Relaxed structures: CaAl2

In CaAl2, every Ca atom was replaced by Sc, Sr or La. Each began in the structure of CaAl2, and the atoms and the lattice relaxed within its symmetry.

CaAl2 (Fd-3m), relaxed in PBEsol (VASP):
{"group": "Fd-3m", "origin": 2, "cell": {"a": 7.949}, "sites": [["Al", "16d", 0, 0, 0.5], ["Ca", "8a", 0.125, 0.125, 0.125]]}

CaAl2 (Fd-3m), relaxed in vdW-DF-cx (SIESTA):
{"group": "Fd-3m", "origin": 2, "cell": {"a": 7.972}, "sites": [["Al", "16d", 0, 0, 0.5], ["Ca", "8a", 0.125, 0.125, 0.125]]}

ScAl2 (Fd-3m), relaxed in PBEsol (VASP):
{"group": "Fd-3m", "origin": 2, "cell": {"a": 7.53}, "sites": [["Al", "16d", 0, 0, 0.5], ["Sc", "8a", 0.125, 0.125, 0.125]]}

ScAl2 (Fd-3m), relaxed in vdW-DF-cx (SIESTA):
{"group": "Fd-3m", "origin": 2, "cell": {"a": 7.564}, "sites": [["Al", "16d", 0, 0, 0.5], ["Sc", "8a", 0.125, 0.125, 0.125]]}

SrAl2 (Fd-3m), relaxed in PBEsol (VASP):
{"group": "Fd-3m", "origin": 2, "cell": {"a": 8.203}, "sites": [["Al", "16d", 0, 0, 0.5], ["Sr", "8a", 0.125, 0.125, 0.125]]}

SrAl2 (Fd-3m), relaxed in vdW-DF-cx (SIESTA):
{"group": "Fd-3m", "origin": 2, "cell": {"a": 8.225}, "sites": [["Al", "16d", 0, 0, 0.5], ["Sr", "8a", 0.125, 0.125, 0.125]]}

LaAl2 (Fd-3m), relaxed in PBEsol (VASP):
{"group": "Fd-3m", "origin": 2, "cell": {"a": 8.06}, "sites": [["Al", "16d", 0, 0, 0.5], ["La", "8a", 0.125, 0.125, 0.125]]}

SrAl2 (Fd-3m), held on the lattice of CaAl2, relaxed in PBEsol (VASP):
{"group": "Fd-3m", "origin": 2, "cell": {"a": 7.949}, "sites": [["Al", "16d", 0, 0, 0.5], ["Sr", "8a", 0.125, 0.125, 0.125]]}

SrAl2 (Fd-3m), held on the lattice of CaAl2, relaxed in r2SCAN (GPAW):
{"group": "Fd-3m", "origin": 2, "cell": {"a": 7.993}, "sites": [["Al", "16d", 0, 0, 0.5], ["Sr", "8a", 0.125, 0.125, 0.125]]}

SrAl2 (Fd-3m), held on the lattice of CaAl2, relaxed in vdW-DF-cx (SIESTA):
{"group": "Fd-3m", "origin": 2, "cell": {"a": 7.972}, "sites": [["Al", "16d", 0, 0, 0.5], ["Sr", "8a", 0.125, 0.125, 0.125]]}
